Relaxed structures: ZnO

In strained ZnO, one O atom in 16 was replaced by N, F or P. All runs used one cell of 32 atoms, in which the atoms and the lattice normal to the strained plane relaxed.

N substituting for O in ZnO (P42/mnm), under +3% of biaxial strain in the (001) plane, 1 in 16, spin-polarized, relaxed in PBEsol:
{"group": "Imm2", "cell": {"a": 8.052, "b": 12.483, "c": 8.052}, "sites": [["N", "2b", 0, 0.5, 0.8231], ["O", "2a", 0, 0, 0.1783], ["O", "2a", 0, 0, 0.8268], ["O", "2b", 0, 0.5, 0.1789], ["O", "4d", 0, 0.2488, 0.1767], ["O", "4d", 0, 0.2526, 0.8226], ["O", "8e", 0.1754, 0.1244, 0.504], ["O", "8e", 0.1775, 0.3737, 0.4978], ["Zn", "4c", 0.1754, 0.5, 0.989], ["Zn", "4c", 0.1795, 0, 0.0024], ["Zn", "4d", 0, 0.1248, 0.6812], ["Zn", "4d", 0, 0.1249, 0.3246], ["Zn", "4d", 0, 0.3756, 0.3196], ["Zn", "4d", 0, 0.3784, 0.6756], ["Zn", "8e", 0.178, 0.2515, 0.0006]]}

F substituting for O in ZnO (P42/mnm), under +3% of biaxial strain in the (001) plane, 1 in 16, relaxed in PBEsol:
{"group": "Imm2", "cell": {"a": 8.052, "b": 12.686, "c": 8.052}, "sites": [["F", "2b", 0, 0.5, 0.8141], ["O", "2a", 0, 0, 0.1775], ["O", "2a", 0, 0, 0.8213], ["O", "2b", 0, 0.5, 0.1734], ["O", "4d", 0, 0.2492, 0.1767], ["O", "4d", 0, 0.2515, 0.8232], ["O", "8e", 0.1771, 0.1261, 0.5007], ["O", "8e", 0.178, 0.3756, 0.4965], ["Zn", "4c", 0.1776, 0, 0.0006], ["Zn", "4c", 0.1932, 0.5, 0.0257], ["Zn", "4d", 0, 0.1245, 0.3205], ["Zn", "4d", 0, 0.1256, 0.6809], ["Zn", "4d", 0, 0.3642, 0.6657], ["Zn", "4d", 0, 0.3734, 0.3183], ["Zn", "8e", 0.1784, 0.2495, 0.0004]]}

P substituting for O in ZnO (P42/mnm), under +3% of biaxial strain in the (001) plane, 1 in 16, spin-polarized, relaxed in PBEsol:
{"group": "Imm2", "cell": {"a": 8.052, "b": 12.824, "c": 8.052}, "sites": [["O", "2a", 0, 0, 0.1825], ["O", "2a", 0, 0, 0.8322], ["O", "2b", 0, 0.5, 0.1904], ["O", "4d", 0, 0.2463, 0.177], ["O", "4d", 0, 0.2482, 0.8212], ["O", "8e", 0.1735, 0.1261, 0.5107], ["O", "8e", 0.1838, 0.3705, 0.4857], ["P", "2b", 0, 0.5, 0.8093], ["Zn", "4c", 0.1841, 0, 0.0072], ["Zn", "4c", 0.19, 0.5, 0.019], ["Zn", "4d", 0, 0.1215, 0.6893], ["Zn", "4d", 0, 0.124, 0.3256], ["Zn", "4d", 0, 0.3568, 0.6523], ["Zn", "4d", 0, 0.3717, 0.3134], ["Zn", "8e", 0.1768, 0.2535, 0.9975]]}
